Relaxed structures: SrMgPdGe2

Films of SrMgPdGe2 with (100) faces were cut to different thicknesses. Each has the bulk's composition, and bare surfaces. The in-plane lattice was held at the bulk's, and all atoms relaxed.

SrMgPdGe2 (I-4m2), relaxed in r2SCAN+rVV10:
{"group": "I-4m2", "cell": {"a": 4.295, "c": 11.133}, "sites": [["Ge", "4e", 0, 0, 0.3878], ["Mg", "2d", 0, 0.5, 0.75], ["Pd", "2c", 0, 0.5, 0.25], ["Sr", "2a", 0, 0, 0]]}

The (100) surface of SrMgPdGe2 (I-4m2), 4.3 Å film, relaxed in r2SCAN:
10
Lattice="11.1684 0 0 0 4.3154 0 0 0 15.1383" pbc="T T F"
Mg 2.4 0 5.743
Ge 0.821 2.158 6.162
Sr 6.285 2.158 6.606
Ge 9.73 2.158 7.192
Pd 3.101 2.158 7.291
Pd 8.685 0 7.847
Ge 4.146 0 7.947
Sr 0.7 0 8.532
Ge 6.405 0 8.976
Mg 7.984 2.158 9.395

The (100) surface of SrMgPdGe2 (I-4m2), 4.3 Å film, relaxed in PBEsol:
10
Lattice="11.1163 0 0 0 4.2747 0 0 0 15.1383" pbc="T T F"
Mg 2.428 0 5.727
Ge 0.819 2.137 6.142
Sr 6.245 2.137 6.648
Ge 9.67 2.137 7.16
Pd 3.071 2.137 7.311
Pd 8.629 0 7.827
Ge 4.112 0 7.978
Sr 0.687 0 8.49
Ge 6.377 0 8.997
Mg 7.986 2.137 9.411

The (100) surface of SrMgPdGe2 (I-4m2), 4.3 Å film, relaxed in r2SCAN+rVV10:
10
Lattice="11.134 0 0 0 4.2954 0 0 0 15.1383" pbc="T T F"
Mg 2.408 0 5.736
Ge 0.816 2.148 6.152
Sr 6.267 2.148 6.607
Ge 9.696 2.148 7.175
Pd 3.081 2.148 7.301
Pd 8.648 0 7.837
Ge 4.13 0 7.963
Sr 0.7 0 8.532
Ge 6.383 0 8.986
Mg 7.975 2.148 9.402

The (100) surface of SrMgPdGe2 (I-4m2), 6.4 Å film, relaxed in r2SCAN:
15
Lattice="11.1684 0 0 0 4.3154 0 0 0 17.2765" pbc="T T F"
Ge 9.843 2.158 6.218
Mg 2.569 0 6.506
Ge 1.094 2.158 6.524
Sr 5.812 2.158 6.557
Pd 8.585 0 6.789
Ge 4.232 0 8.638
Ge 6.869 0 8.638
Sr 11.142 0 8.638
Pd 2.813 2.158 8.638
Mg 8.486 2.158 8.638
Pd 8.585 0 10.487
Sr 5.812 2.158 10.72
Mg 2.569 0 10.771
Ge 1.094 2.158 10.752
Ge 9.843 2.158 11.059

The (100) surface of SrMgPdGe2 (I-4m2), 6.4 Å film, relaxed in PBEsol:
15
Lattice="11.1163 0 0 0 4.2747 0 0 0 17.2765" pbc="T T F"
Ge 9.758 2.137 6.187
Mg 2.59 0 6.5
Ge 1.078 2.137 6.574
Sr 5.809 2.137 6.56
Pd 8.526 0 6.786
Ge 4.22 0 8.638
Ge 6.84 0 8.638
Sr 11.088 0 8.638
Pd 2.785 2.137 8.638
Mg 8.474 2.137 8.638
Pd 8.526 0 10.49
Ge 1.078 2.137 10.702
Sr 5.809 2.137 10.717
Mg 2.59 0 10.776
Ge 9.758 2.137 11.09

The (100) surface of SrMgPdGe2 (I-4m2), 6.4 Å film, relaxed in r2SCAN+rVV10:
15
Lattice="11.134 0 0 0 4.2954 0 0 0 17.2765" pbc="T T F"
Ge 9.805 2.148 6.217
Mg 2.574 0 6.491
Ge 1.09 2.148 6.535
Sr 5.804 2.148 6.542
Pd 8.551 0 6.793
Ge 4.215 0 8.638
Ge 6.841 0 8.638
Sr 11.111 0 8.638
Pd 2.797 2.148 8.638
Mg 8.46 2.148 8.638
Pd 8.551 0 10.484
Ge 1.09 2.148 10.741
Sr 5.804 2.148 10.734
Mg 2.574 0 10.785
Ge 9.805 2.148 11.06

The (100) surface of SrMgPdGe2 (I-4m2), 8.6 Å film, relaxed in r2SCAN:
20
Lattice="11.1684 0 0 0 4.3154 0 0 0 19.4148" pbc="T T F"
Ge 9.689 2.158 6.357
Mg 2.452 0 6.474
Ge 0.951 2.158 6.517
Sr 6.107 2.158 6.536
Pd 8.562 0 6.938
Ge 4.396 0 8.27
Pd 2.827 2.158 8.416
Sr 11.087 0 8.723
Ge 6.903 0 8.789
Mg 8.453 2.158 8.94
Mg 2.868 0 10.475
Ge 1.319 2.158 10.626
Sr 5.503 2.158 10.692
Pd 8.412 0 10.999
Ge 9.98 2.158 11.145
Pd 2.977 2.158 12.477
Sr 0.523 0 12.878
Ge 6.535 0 12.898
Mg 8.036 2.158 12.94
Ge 4.105 0 13.058

The (100) surface of SrMgPdGe2 (I-4m2), 8.6 Å film, relaxed in PBEsol:
20
Lattice="11.1163 0 0 0 4.2747 0 0 0 19.4148" pbc="T T F"
Ge 9.62 2.137 6.347
Mg 2.461 0 6.454
Ge 0.942 2.137 6.572
Sr 6.071 2.137 6.565
Pd 8.505 0 6.957
Ge 4.371 0 8.276
Pd 2.829 2.137 8.434
Sr 11.045 0 8.722
Ge 6.866 0 8.813
Mg 8.43 2.137 8.932
Mg 2.872 0 10.483
Ge 1.308 2.137 10.602
Sr 5.487 2.137 10.693
Pd 8.387 0 10.981
Ge 9.929 2.137 11.139
Pd 2.947 2.137 12.458
Sr 0.513 0 12.849
Ge 6.5 0 12.843
Mg 8.019 2.137 12.96
Ge 4.062 0 13.068

The (100) surface of SrMgPdGe2 (I-4m2), 8.6 Å film, relaxed in r2SCAN+rVV10:
20
Lattice="11.134 0 0 0 4.2954 0 0 0 19.4148" pbc="T T F"
Mg 2.47 0 6.439
Ge 9.671 2.148 6.352
Ge 0.965 2.148 6.539
Sr 6.065 2.148 6.52
Pd 8.532 0 6.932
Ge 4.361 0 8.288
Pd 2.815 2.148 8.455
Sr 11.065 0 8.72
Ge 6.869 0 8.773
Mg 8.424 2.148 8.913
Mg 2.857 0 10.501
Ge 1.302 2.148 10.641
Sr 5.498 2.148 10.694
Pd 8.382 0 10.96
Ge 9.928 2.148 11.127
Pd 2.965 2.148 12.483
Sr 0.498 0 12.894
Ge 6.532 0 12.876
Mg 8.037 2.148 12.976
Ge 4.104 0 13.063
